Pd2Cd3HgAl2 (Pm)

This crystal was built from NiCd2Al (Pm; itself made from AuAl by substitution) by replacing Ni by Pd, then replacing 25% of the Cd by Hg in an ordered pattern.

Quantum ESPRESSO relaxed the cell in PBEsol, with GBRV 1.5 ultrasoft PBEsol pseudopotentials, cutoffs of 45 Ry for the orbitals and 360 Ry for the density, and Gaussian smearing of 0.1 eV. A copy was also relaxed with the machine-learned potential MACE-MPA-0.

Computing times, on virtual CPUs of a shared server
Method | k-points | One run
PBEsol (Quantum ESPRESSO) | 6×12×6 | 2.6 min on 8 CPUs
r2SCAN (VASP) | 6×12×6 | not given
MACE-MPA-0 | n/a | under 1 s on 1 CPU
One run is the wall time to compute the 8-atom cell from scratch, at fixed geometry with those k-points, plus any analysis of its bands, orbitals and charges, which differs between methods.

The density of states is a broadened average over interpolated bands, and can be 20% or more from the value at the Fermi level itself. The k-mesh alone can make changes of about 3% in the density of states, so its trend here is hardly resolved.

The crystal is monoclinic (Pm). Its primitive cell in POSCAR format:
Pd2Cd3HgAl2
1.0
6.7334 0 -0.2477
0 3.1966 0
-0.4214 0 6.846
Al Pd Hg Cd
2 2 1 3
Direct
0.5748 0.5 0.8221
0.5271 0 0.1776
0.6407 0 0.55
0.8223 0 0.9818
0.8865 0.5 0.3221
0.0503 0 0.6735
0.313 0.5 0.4519
0.1853 0.5 0.021

Formation energy (eV/atom): PBEsol gives −0.255, MACE-MPA-0 gives −0.236
Volume per atom (Å³): PBEsol gives 18.38, MACE-MPA-0 gives 19.53
Bulk modulus (GPa): MACE-MPA-0 gives 55
Density of states within 0.4 eV of E_F (states/eV per atom): PBEsol gives 0.33

It has no band gap in PBEsol.

At 0 K, MACE-MPA-0 finds no imaginary vibration in a supercell of 16 atoms. Its PBEsol energy of mixing from PdCd2Al and PdHg2Al in the Pm structure is +8 meV/atom.